Lu3Ru2Pt (P4/mmm)

This crystal was built from Sc3Ru2Pt (P4/mmm) by replacing Sc by Lu.

Method
Structure relaxed by r2SCAN in the program VASP. Relaxed separately: PBEsol (GPAW) and the machine-learned potential MACE-MPA-0.

Computing times, on virtual CPUs of a shared Intel Xeon server
Method | k-points | One run
r2SCAN (VASP) | 11×11×4 | not given
r2SCAN (GPAW) | 11×11×4 | 2.5 min on 8 CPUs
PBEsol (GPAW) | 11×11×4 | 89 s on 6 CPUs
OFR2 (VASP) | 11×11×4 | not given
SCAN (VASP) | 11×11×4 | not given
MACE-MPA-0 | n/a | under 1 s on 1 CPU
One run is the wall time to compute the 6-atom cell from scratch, at fixed geometry with those k-points, plus any analysis of its bands, orbitals and charges, which differs between methods.

The density of states is a broadened average over interpolated bands, and can be 20% or more from the value at the Fermi level itself.

Structure
The crystal is tetragonal (P4/mmm). Its primitive cell in JSON:
{"lattice_angstrom": [[3.3685, 0.0, 0.0], [0.0, 3.3685, 0.0], [0.0, 0.0, 9.8973]], "species": ["Lu", "Lu", "Lu", "Ru", "Ru", "Pt"], "fractional": [[0.0, 0.0, 0.0], [0.0, 0.0, 0.3277], [0.0, 0.0, 0.6723], [0.5, 0.5, 0.1691], [0.5, 0.5, 0.8309], [0.5, 0.5, 0.5]]}

Properties
Property | Method and value
Formation energy (eV/atom) | r2SCAN gives −0.809, PBEsol gives −0.684, MACE-MPA-0 gives −0.795
Volume per atom (Å³) | r2SCAN gives 18.72, PBEsol gives 18.22, MACE-MPA-0 gives 18.80
Bulk modulus (GPa) | MACE-MPA-0 gives 124
Density of states at E_F (states/eV per atom) | r2SCAN gives 0.41, PBEsol gives 0.44

It has no band gap in r2SCAN.

Stability
At 0 K, MACE-MPA-0 finds no imaginary vibration in a supercell of 24 atoms.